Relaxed structures: SnGe

One point defect at a time was put into SnGe: Sn vacancy; Ge vacancy; Sn interstitial. The perfect cell has 32 atoms. Its lattice was held, and the atoms relaxed.

A neutral Sn vacancy in SnGe (F-43m), 32-atom cell, relaxed in PBEsol:
{"group": "I-43m", "cell": {"a": 12.232}, "sites": [["Ge", "8c", 0.0968, 0.0968, 0.9032], ["Ge", "24g", 0.1268, 0.3727, 0.6273], ["Sn", "6b", 0, 0, 0.5], ["Sn", "24g", 0.0047, 0.2421, 0.7579]]}

A neutral Ge vacancy in SnGe (F-43m), 32-atom cell, relaxed in PBEsol:
{"group": "I-43m", "cell": {"a": 12.232}, "sites": [["Ge", "6b", 0, 0, 0.5], ["Ge", "24g", 0.003, 0.2445, 0.2445], ["Sn", "8c", 0.1038, 0.1038, 0.1038], ["Sn", "24g", 0.1268, 0.1268, 0.6269]]}

A neutral Sn interstitial in SnGe (F-43m), 32-atom cell, relaxed in PBEsol:
{"group": "I-43m", "cell": {"a": 12.232}, "sites": [["Ge", "8c", 0.1323, 0.1323, 0.1323], ["Ge", "24g", 0.1219, 0.3745, 0.3745], ["Sn", "2a", 0, 0, 0], ["Sn", "8c", 0.243, 0.243, 0.757], ["Sn", "12d", 0, 0.25, 0.5], ["Sn", "12e", 0, 0, 0.2576]]}
